Relaxed structures: Fe7Si2O12

In Fe7Si2O12, every Fe atom was replaced by Ru or Os. Each began in the structure of Fe7Si2O12, and the atoms and the lattice relaxed within its symmetry.

Fe7Si2O12 (C2/c), spin-polarized, relaxed in r2SCAN (our DFT code):
{"group": "C2/c", "cell": {"a": 8.262, "b": 8.259, "c": 13.004, "beta": 106.83}, "sites": [["Fe", "4b", 0, 0.5, 0], ["Fe", "4c", 0.25, 0.25, 0], ["Fe", "4e", 0, 0.371, 0.75], ["Fe", "8f", 0.0756, 0.242, 0.1773], ["Fe", "8f", 0.1691, 0.0031, 0.3334], ["O", "8f", 0.0107, 0.2403, 0.5054], ["O", "8f", 0.0839, 0.0117, 0.6609], ["O", "8f", 0.0844, 0.4888, 0.1595], ["O", "8f", 0.1799, 0.2457, 0.8397], ["O", "8f", 0.1881, 0.2587, 0.3435], ["O", "8f", 0.2417, 0.0095, 0.5057], ["Si", "8f", 0.161, 0.1258, 0.581]]}

Fe7Si2O12 (C2/c), spin-polarized, relaxed in PBEsol (our DFT code):
{"group": "C2/c", "cell": {"a": 8.236, "b": 8.234, "c": 13.023, "beta": 107.63}, "sites": [["Fe", "4b", 0, 0.5, 0], ["Fe", "4c", 0.25, 0.25, 0], ["Fe", "4e", 0, 0.374, 0.75], ["Fe", "8f", 0.077, 0.2432, 0.1738], ["Fe", "8f", 0.1689, 0, 0.8348], ["O", "8f", 0.01, 0.2414, 0.5054], ["O", "8f", 0.0843, 0.4891, 0.1593], ["O", "8f", 0.0857, 0.0111, 0.6622], ["O", "8f", 0.18, 0.2459, 0.8401], ["O", "8f", 0.1841, 0.2562, 0.3412], ["O", "8f", 0.2422, 0.0096, 0.5064], ["Si", "8f", 0.1628, 0.1261, 0.5826]]}

Fe7Si2O12 (C2/c), spin-polarized, relaxed in rMS-RPBEl (VASP):
{"group": "C2/c", "cell": {"a": 8.339, "b": 8.349, "c": 13.155, "beta": 106.96}, "sites": [["Fe", "4a", 0, 0, 0], ["Fe", "4c", 0.25, 0.25, 0], ["Fe", "4e", 0, 0.1287, 0.75], ["Fe", "8f", 0.0778, 0.2567, 0.1768], ["Fe", "8f", 0.1691, 0.4967, 0.3347], ["O", "8f", 0.0118, 0.2597, 0.5067], ["O", "8f", 0.0848, 0.0114, 0.1596], ["O", "8f", 0.0851, 0.4896, 0.6613], ["O", "8f", 0.1791, 0.255, 0.84], ["O", "8f", 0.1865, 0.2406, 0.3425], ["O", "8f", 0.2417, 0.4899, 0.5065], ["Si", "8f", 0.1616, 0.3745, 0.5817]]}

Fe7Si2O12 (C2/c), spin-polarized, relaxed in HSE06 (our DFT code):
{"group": "C2/c", "cell": {"a": 8.294, "b": 8.334, "c": 13.051, "beta": 107.64}, "sites": [["Fe", "4a", 0, 0, 0], ["Fe", "4c", 0.25, 0.25, 0], ["Fe", "4e", 0, 0.1268, 0.75], ["Fe", "8f", 0.0761, 0.2512, 0.1707], ["Fe", "8f", 0.168, 0.4992, 0.8376], ["O", "8f", 0.0164, 0.2621, 0.5064], ["O", "8f", 0.0864, 0.0125, 0.1645], ["O", "8f", 0.0875, 0.4933, 0.6609], ["O", "8f", 0.1797, 0.2509, 0.8379], ["O", "8f", 0.182, 0.2397, 0.3386], ["O", "8f", 0.2459, 0.488, 0.508], ["Si", "8f", 0.1653, 0.3761, 0.5833]]}

Fe7Si2O12 (C2/c), spin-polarized, relaxed in HISS (our DFT code):
{"group": "C2/c", "cell": {"a": 8.27, "b": 8.33, "c": 13.02, "beta": 107.87}, "sites": [["Fe", "4a", 0, 0, 0], ["Fe", "4c", 0.25, 0.25, 0], ["Fe", "4e", 0, 0.1248, 0.75], ["Fe", "8f", 0.0764, 0.252, 0.1703], ["Fe", "8f", 0.1682, 0.4974, 0.8381], ["O", "8f", 0.0167, 0.263, 0.5066], ["O", "8f", 0.0854, 0.0138, 0.1643], ["O", "8f", 0.0876, 0.493, 0.6609], ["O", "8f", 0.1797, 0.2489, 0.8371], ["O", "8f", 0.1809, 0.2393, 0.338], ["O", "8f", 0.2459, 0.4881, 0.509], ["Si", "8f", 0.1658, 0.3765, 0.5836]]}

Fe7Si2O12 (C2/c), spin-polarized, relaxed in LDA (SIESTA):
{"group": "C2/c", "cell": {"a": 8.11, "b": 8.108, "c": 12.886, "beta": 108.16}, "sites": [["Fe", "4b", 0, 0.5, 0], ["Fe", "4c", 0.25, 0.25, 0], ["Fe", "4e", 0, 0.375, 0.75], ["Fe", "8f", 0.078, 0.2442, 0.1677], ["Fe", "8f", 0.1683, 0, 0.3373], ["O", "8f", 0.0105, 0.2419, 0.5062], ["O", "8f", 0.0864, 0.0098, 0.6638], ["O", "8f", 0.0864, 0.4922, 0.1601], ["O", "8f", 0.177, 0.245, 0.841], ["O", "8f", 0.1791, 0.2548, 0.3377], ["O", "8f", 0.2451, 0.0086, 0.5086], ["Si", "8f", 0.1656, 0.126, 0.5854]]}

Ru7Si2O12 (C2/c), unstable to distortion according to a learned potential, relaxed in PBEsol (our DFT code):
{"group": "C2/c", "cell": {"a": 8.82, "b": 8.077, "c": 12.54, "beta": 103.37}, "sites": [["O", "8f", 0.0639, 0.2482, 0.5036], ["O", "8f", 0.09, 0.0313, 0.6685], ["O", "8f", 0.0978, 0.4845, 0.1626], ["O", "8f", 0.1756, 0.2494, 0.3319], ["O", "8f", 0.1997, 0.2651, 0.8376], ["O", "8f", 0.236, 0.4983, 0.4869], ["Ru", "4b", 0, 0.5, 0], ["Ru", "4c", 0.25, 0.25, 0], ["Ru", "4e", 0, 0.3522, 0.75], ["Ru", "8f", 0.0756, 0.238, 0.1656], ["Ru", "8f", 0.1731, 0.0162, 0.8382], ["Si", "8f", 0.1852, 0.1353, 0.5895]]}

Ru7Si2O12 (C2/c), unstable to distortion according to a learned potential, relaxed in rMS-RPBEl (VASP):
{"group": "C2/c", "cell": {"a": 8.935, "b": 8.148, "c": 12.739, "beta": 103.72}, "sites": [["O", "8f", 0.0639, 0.2456, 0.5052], ["O", "8f", 0.0925, 0.0343, 0.669], ["O", "8f", 0.0938, 0.4873, 0.1628], ["O", "8f", 0.1751, 0.2518, 0.3318], ["O", "8f", 0.2037, 0.2653, 0.839], ["O", "8f", 0.236, 0.4974, 0.4857], ["Ru", "4b", 0, 0.5, 0], ["Ru", "4c", 0.25, 0.25, 0], ["Ru", "4e", 0, 0.3465, 0.75], ["Ru", "8f", 0.073, 0.2388, 0.1647], ["Ru", "8f", 0.1762, 0.0155, 0.8391], ["Si", "8f", 0.1863, 0.1341, 0.5897]]}

Ru7Si2O12 (C2/c), unstable to distortion according to a learned potential, relaxed in HSE06 (our DFT code):
{"group": "C2/c", "cell": {"a": 8.846, "b": 8.057, "c": 12.617, "beta": 103.76}, "sites": [["O", "8f", 0.0629, 0.2444, 0.505], ["O", "8f", 0.093, 0.041, 0.6713], ["O", "8f", 0.0935, 0.4835, 0.1629], ["O", "8f", 0.174, 0.2467, 0.3315], ["O", "8f", 0.2067, 0.2703, 0.8409], ["O", "8f", 0.2355, 0.4975, 0.485], ["Ru", "4b", 0, 0.5, 0], ["Ru", "4c", 0.25, 0.25, 0], ["Ru", "4e", 0, 0.3468, 0.75], ["Ru", "8f", 0.0707, 0.2345, 0.1628], ["Ru", "8f", 0.1781, 0.0204, 0.8416], ["Si", "8f", 0.1878, 0.1363, 0.5905]]}

Ru7Si2O12 (C2/c), unstable to distortion according to a learned potential, relaxed in HISS (our DFT code):
{"group": "C2/c", "cell": {"a": 8.813, "b": 8.035, "c": 12.636, "beta": 103.61}, "sites": [["O", "8f", 0.0599, 0.2425, 0.5066], ["O", "8f", 0.0923, 0.042, 0.6722], ["O", "8f", 0.0939, 0.4852, 0.163], ["O", "8f", 0.1742, 0.2477, 0.3319], ["O", "8f", 0.2071, 0.2703, 0.8432], ["O", "8f", 0.2375, 0.4969, 0.4846], ["Ru", "4b", 0, 0.5, 0], ["Ru", "4c", 0.25, 0.25, 0], ["Ru", "4e", 0, 0.3432, 0.75], ["Ru", "8f", 0.0699, 0.2349, 0.1613], ["Ru", "8f", 0.1778, 0.0195, 0.8428], ["Si", "8f", 0.1869, 0.1363, 0.5912]]}

Ru7Si2O12 (C2/c), unstable to distortion according to a learned potential, relaxed in LDA (SIESTA):
{"group": "C2/c", "cell": {"a": 8.723, "b": 8.033, "c": 12.474, "beta": 102.85}, "sites": [["O", "8f", 0.0624, 0.2481, 0.5052], ["O", "8f", 0.0878, 0.0261, 0.6685], ["O", "8f", 0.0991, 0.4887, 0.1621], ["O", "8f", 0.1745, 0.2531, 0.3313], ["O", "8f", 0.1977, 0.2619, 0.838], ["O", "8f", 0.2367, 0.4981, 0.4876], ["Ru", "4b", 0, 0.5, 0], ["Ru", "4c", 0.25, 0.25, 0], ["Ru", "4e", 0, 0.3507, 0.75], ["Ru", "8f", 0.0755, 0.2418, 0.1645], ["Ru", "8f", 0.1709, 0.012, 0.8381], ["Si", "8f", 0.1838, 0.134, 0.5901]]}

Ru7Si2O12 (C2/c), held on the lattice of Fe7Si2O12, spin-polarized, relaxed in r2SCAN (our DFT code):
{"group": "C2/c", "cell": {"a": 8.261, "b": 8.261, "c": 13.001, "beta": 106.82}, "sites": [["O", "8f", 0.0306, 0.2463, 0.5083], ["O", "8f", 0.0933, 0.461, 0.1579], ["O", "8f", 0.0967, 0.036, 0.6701], ["O", "8f", 0.1789, 0.24, 0.3323], ["O", "8f", 0.1827, 0.2585, 0.8394], ["O", "8f", 0.2471, 0.4759, 0.4851], ["Ru", "4b", 0, 0.5, 0], ["Ru", "4c", 0.25, 0.25, 0], ["Ru", "4e", 0, 0.4008, 0.75], ["Ru", "8f", 0.0792, 0.2251, 0.1624], ["Ru", "8f", 0.1672, 0.0201, 0.8387], ["Si", "8f", 0.1786, 0.141, 0.5905]]}

Ru7Si2O12 (C2/c), held on the lattice of Fe7Si2O12, spin-polarized, relaxed in PBEsol (our DFT code) (doubtful):
{"group": "C2/c", "cell": {"a": 8.236, "b": 8.233, "c": 13.021, "beta": 107.6}, "sites": [["O", "8f", 0.0032, 0.2472, 0.5081], ["O", "8f", 0.0923, 0.452, 0.1576], ["O", "8f", 0.0965, 0.0437, 0.6707], ["O", "8f", 0.1789, 0.2686, 0.839], ["O", "8f", 0.1793, 0.2265, 0.3304], ["O", "8f", 0.2444, 0.441, 0.4906], ["Ru", "4b", 0, 0.5, 0], ["Ru", "4c", 0.25, 0.25, 0], ["Ru", "4e", 0, 0.4106, 0.75], ["Ru", "8f", 0.0812, 0.2155, 0.1629], ["Ru", "8f", 0.1676, 0.0288, 0.8407], ["Si", "8f", 0.1745, 0.1541, 0.5903]]}

Ru7Si2O12 (C2/c), held on the lattice of Fe7Si2O12, spin-polarized, relaxed in HSE06 (our DFT code):
{"group": "C2/c", "cell": {"a": 8.294, "b": 8.337, "c": 13.041, "beta": 107.59}, "sites": [["O", "8f", 0.0283, 0.2526, 0.5117], ["O", "8f", 0.0915, 0.0361, 0.1582], ["O", "8f", 0.0967, 0.468, 0.6692], ["O", "8f", 0.1767, 0.2585, 0.3305], ["O", "8f", 0.1832, 0.2448, 0.8427], ["O", "8f", 0.2471, 0.0259, 0.4855], ["Ru", "4a", 0, 0, 0], ["Ru", "4c", 0.25, 0.25, 0], ["Ru", "4e", 0, 0.0976, 0.75], ["Ru", "8f", 0.0786, 0.2716, 0.16], ["Ru", "8f", 0.1683, 0.4833, 0.8384], ["Si", "8f", 0.1791, 0.3606, 0.5918]]}

Ru7Si2O12 (C2/c), held on the lattice of Fe7Si2O12, spin-polarized, relaxed in HISS (our DFT code):
{"group": "C2/c", "cell": {"a": 8.268, "b": 8.329, "c": 13.021, "beta": 107.87}, "sites": [["O", "8f", 0.0204, 0.255, 0.5108], ["O", "8f", 0.0896, 0.0329, 0.1621], ["O", "8f", 0.0975, 0.4707, 0.6677], ["O", "8f", 0.1729, 0.2504, 0.8414], ["O", "8f", 0.1766, 0.2542, 0.3331], ["O", "8f", 0.2496, 0.4717, 0.5122], ["Ru", "4a", 0, 0, 0], ["Ru", "4c", 0.25, 0.25, 0], ["Ru", "4e", 0, 0.1068, 0.75], ["Ru", "8f", 0.0826, 0.2687, 0.1619], ["Ru", "8f", 0.1667, 0.4888, 0.8387], ["Si", "8f", 0.1748, 0.3614, 0.5893]]}

Ru7Si2O12 (C2/c), held on the lattice of Fe7Si2O12, spin-polarized, relaxed in LDA (SIESTA) (doubtful):
{"group": "C2/c", "cell": {"a": 8.113, "b": 8.112, "c": 12.881, "beta": 108.18}, "sites": [["O", "8f", 0.0038, 0.2456, 0.5065], ["O", "8f", 0.0888, 0.448, 0.1579], ["O", "8f", 0.0952, 0.0476, 0.6723], ["O", "8f", 0.1788, 0.2241, 0.3309], ["O", "8f", 0.1805, 0.2722, 0.8389], ["O", "8f", 0.2441, 0.4459, 0.4894], ["Ru", "4b", 0, 0.5, 0], ["Ru", "4c", 0.25, 0.25, 0], ["Ru", "4e", 0, 0.4135, 0.75], ["Ru", "8f", 0.0791, 0.211, 0.163], ["Ru", "8f", 0.1694, 0.0309, 0.8415], ["Si", "8f", 0.1757, 0.1525, 0.5908]]}
